Orthorhombic Cr10In2SnGe3 from first principles

The starting structure is that of Nb10Sn3Ge3 (Fmm2), with Nb replaced by Cr, and the Sn on one of its sites replaced by In.

Method
VASP relaxed the atoms and the lattice in PBE, with PBE PAW potentials (Cr_pv, Ge_d, In_d, Sn_d), a 520 eV cutoff, Gaussian smearing of 0.1 eV and 6×6×6 k-points along the computed cell's own vectors. The spins are collinear and spin–orbit coupling is left out, so no moment has an orbital part. An atom's moment is the part within a sphere round it, so the atoms' moments needn't add up to the cell's. In a test, such moments on V to Ni lay typically 0.2 to 0.4 μB from measured ordered moments. In a test, a search of spin orders like the one below ended with antiparallel spins for three in four known antiferromagnets, and with parallel ones for seven in eight ferromagnets.

Computing times, on virtual CPUs of a shared server
Method | k-points | Work | Runs | Total CPU time
PBE (VASP) | 6×6×6 | 1 cell of 16 atoms, relaxed | 18 | 60 h
A total includes any relaxation, mostly from another method's geometry, and further runs for band edges, spin states, other properties or references, whose cells and meshes can differ.

The PBE formation energy is against the pure elements, each relaxed by the same method, and has no fitted corrections. In a test on known compounds, such values lay typically 0.05 eV per atom from measured enthalpies, and over 0.18 in one case of ten.

Results
Net spin moment of the 16-atom cell: PBE gives 0.00 μB
Formation energy: PBE gives 0.265 eV/atom
Volume: PBE gives 15.17 Å³ per atom

In PBE the state given has antiparallel spins that cancel, and no gap or one of under 0.1 eV. Its spins started with sizes of 3 μB on some of the Cr. The crystal was first relaxed from a start with parallel spins, and two other patterns of signs were then tried at that geometry. The lower lay 59 meV per atom of Cr below the first state, so it was relaxed in its turn and is the one given. The first had antiparallel spins that don't cancel, with a net moment of 0.30 μB for this cell. An order that wasn't tried may lie lower. The relaxation kept the symmetry of the atoms and their starting spins. Any distortions of under 0.02 Å were then averaged out.

As the formation energy is positive, the crystal is unstable against its elements in this method.

Structure
The crystal is orthorhombic (Fmm2). Its 16-atom cell in JSON:
{"lattice_angstrom": [[-4.8466, 0.0, 0.0], [2.4233, 0.0, 6.9251], [2.4233, 7.2309, 0.0]], "species": ["Cr", "Cr", "Cr", "Cr", "Cr", "Cr", "Cr", "Cr", "Cr", "Cr", "Ge", "Ge", "Ge", "In", "In", "Sn"], "fractional": [[0.7164, 0.7813, 0.6514], [0.2656, 0.2096, 0.3216], [0.7648, 0.3505, 0.1791], [0.2211, 0.637, 0.8051], [0.5857, 0.3505, 0.8209], [0.416, 0.637, 0.1949], [0.065, 0.7813, 0.3486], [0.944, 0.2096, 0.6784], [0.7353, 0.0239, 0.0], [0.2886, 0.0239, 0.0], [0.243, 0.486, 0.5], [0.743, 0.486, 0.5], [0.1655, 0.3309, 0.0], [0.3275, 0.0004, 0.6545], [0.6729, 0.0004, 0.3455], [0.8457, 0.6915, 0.0]]}

Spin moments in μB, in the same order of atoms:
PBE: 2.62 2.47 −2.46 −2.70 2.46 2.70 −2.62 −2.47 0.00 0.00 0.00 0.00 0.00 0.00 0.00 0.00